Relaxed structures: MgZn2O3

In MgZn2O3, one Zn atom in 8 (site 3 of 4) was replaced by Mn, Ga or Sn. All runs used one cell of 24 atoms, in which the atoms and the lattice relaxed.

Mn substituting for Zn (site 3 of 4) in MgZn2O3 (Amm2), 1 in 8, spin-polarized, relaxed in r2SCAN+rVV10:
24
Lattice="4.3193 -3.4667 -0.0002 -4.3193 -3.4667 -0.0002 0 1.7329 -8.9909" pbc="T T T"
Zn 0 -5.21 -7.975
O -2.163 -1.734 -7.974
Zn 0 -1.724 -7.981
O 2.163 -1.734 -7.974
Mg -2.157 -3.467 -6.999
O 0 -3.463 -7.007
Mg 2.157 -3.467 -6.999
O 0 -0.005 -6.987
O -2.155 -3.467 -5.004
Zn 0 -3.464 -5.01
O 2.155 -3.467 -5.004
Zn 0 -0.003 -5.002
O 0 -5.2 -4.05
Mg -2.154 -1.733 -4.022
O 0 -1.733 -4
Mg 2.154 -1.733 -4.022
Mn 0 -5.201 -1.985
O -2.163 -1.734 -2.014
Zn 0 -1.733 -1.996
O 2.163 -1.734 -2.014
Zn -2.161 -3.467 -0.976
Zn 2.161 -3.467 -0.976
O 0 -3.417 -0.963
O 0 -0.051 -0.961

Mn substituting for Zn (site 3 of 4) in MgZn2O3 (Amm2), 1 in 8, spin-polarized, relaxed in rVV10:
24
Lattice="4.447 -3.5081 0 -4.447 -3.5081 0 0 1.754 -9.0928" pbc="T T T"
Zn 0 -5.272 -8.067
O -2.227 -1.754 -8.055
O 2.227 -1.754 -8.055
Zn 0 -1.744 -8.073
Mg -2.22 -3.508 -7.075
O 0 -3.504 -7.086
Mg 2.22 -3.508 -7.075
O 0 -0.004 -7.066
O -2.218 -3.508 -5.06
Zn 0 -3.507 -5.064
O 2.218 -3.508 -5.06
Zn 0 -0.001 -5.056
O 0 -5.262 -4.082
Mg -2.219 -1.754 -4.07
Mg 2.219 -1.754 -4.07
O 0 -1.753 -4.038
Mn 0 -5.263 -2.014
O -2.261 -1.754 -2.045
Zn 0 -1.754 -2.018
O 2.261 -1.754 -2.045
Zn -2.225 -3.508 -0.984
O 0 -3.466 -0.986
Zn 2.225 -3.508 -0.984
O 0 -0.043 -0.985

Ga substituting for Zn (site 3 of 4) in MgZn2O3 (Amm2), 1 in 8, relaxed in r2SCAN+rVV10:
24
Lattice="4.3382 -3.4584 0.0008 -4.3382 -3.4584 0.0008 0 1.7312 -8.986" pbc="T T T"
Zn 0 -5.182 -7.985
O -2.167 -1.728 -7.977
Zn 0 -1.73 -7.983
O 2.167 -1.728 -7.977
Mg -2.17 -3.456 -6.992
O 0 -3.458 -6.979
Mg 2.17 -3.456 -6.992
O 0 0.006 -6.986
O -2.17 -3.458 -4.993
Zn 0 -3.456 -4.991
O 2.17 -3.458 -4.993
Zn 0 0 -4.995
Mg -2.139 -1.728 -4.014
O 0 -1.728 -3.964
Mg 2.139 -1.728 -4.014
O 0 -5.186 -3.924
Ga 0 -5.187 -2.008
O -2.293 -1.73 -2.008
Zn 0 -1.729 -1.988
O 2.293 -1.73 -2.008
O 0 -3.509 -1.058
O 0 0.051 -1.059
Zn -2.169 -3.459 -0.963
Zn 2.169 -3.459 -0.963

Ga substituting for Zn (site 3 of 4) in MgZn2O3 (Amm2), 1 in 8, relaxed in rVV10:
24
Lattice="4.4825 -3.4996 0.0006 -4.4825 -3.4996 0.0006 0 1.7514 -9.0881" pbc="T T T"
Zn 0 -5.243 -8.069
Zn 0 -1.752 -8.067
O -2.239 -1.749 -8.055
O 2.239 -1.749 -8.055
Mg -2.243 -3.498 -7.068
O 0 -3.5 -7.058
Mg 2.243 -3.498 -7.068
O 0 0.005 -7.068
O -2.244 -3.5 -5.051
O 2.244 -3.5 -5.051
Zn 0 0.001 -5.053
Zn 0 -3.5 -5.049
Mg -2.207 -1.749 -4.066
Mg 2.207 -1.749 -4.066
O 0 -5.248 -3.983
O 0 -1.749 -4.014
Ga 0 -5.249 -2.034
O -2.386 -1.751 -2.041
O 2.386 -1.751 -2.041
Zn 0 -1.75 -2.015
O 0 -3.54 -1.06
O 0 0.043 -1.061
Zn -2.241 -3.5 -0.972
Zn 2.241 -3.5 -0.972

Sn substituting for Zn (site 3 of 4) in MgZn2O3 (Amm2), 1 in 8, relaxed in r2SCAN+rVV10:
24
Lattice="4.3772 -3.4485 0.078 -4.3772 -3.4485 0.078 0 1.927 -9.2369" pbc="T T T"
Zn 0 -1.527 -8.167
O -2.112 -1.524 -8.114
O 2.112 -1.524 -8.114
Zn 0 -5 -7.898
Mg -2.209 -3.233 -7.07
O 0 -3.237 -7.087
Mg 2.209 -3.233 -7.07
O 0 0.188 -7.103
O -2.225 -3.199 -5.073
Zn 0 -3.158 -5.127
O 2.225 -3.199 -5.073
Zn 0 0.247 -5.117
O 0 -4.81 -4.136
Mg -2.12 -1.458 -4.108
O 0 -1.499 -4.075
Mg 2.12 -1.458 -4.108
Sn 0 -5.483 -2.06
Zn 0 -1.858 -2.023
O -2.091 -1.784 -2.04
O 2.091 -1.784 -2.04
O 0 -3.643 -0.985
Zn -2.233 -3.545 -0.85
Zn 2.233 -3.545 -0.85
O 0 -0.373 -0.685

Sn substituting for Zn (site 3 of 4) in MgZn2O3 (Amm2), 1 in 8, relaxed in rVV10:
24
Lattice="4.5417 -3.514 0.0524 -4.5417 -3.514 0.0524 0 1.894 -9.2811" pbc="T T T"
O -2.221 -1.629 -8.156
Zn 0 -1.624 -8.193
O 2.221 -1.629 -8.156
Zn 0 -5.169 -8.005
O 0 -3.371 -7.165
O 0 0.111 -7.165
Mg -2.283 -3.377 -7.141
Mg 2.283 -3.377 -7.141
Zn 0 -3.321 -5.171
Zn 0 0.153 -5.166
O -2.292 -3.359 -5.122
O 2.292 -3.359 -5.122
O 0 -5.045 -4.251
Mg -2.194 -1.592 -4.164
Mg 2.194 -1.592 -4.164
O 0 -1.604 -4.122
O -2.17 -1.778 -2.074
O 2.17 -1.778 -2.074
Sn 0 -5.454 -2.05
Zn 0 -1.835 -2.039
Zn -2.303 -3.566 -0.884
O 0 -3.569 -0.949
Zn 2.303 -3.566 -0.884
O 0 -0.276 -0.759
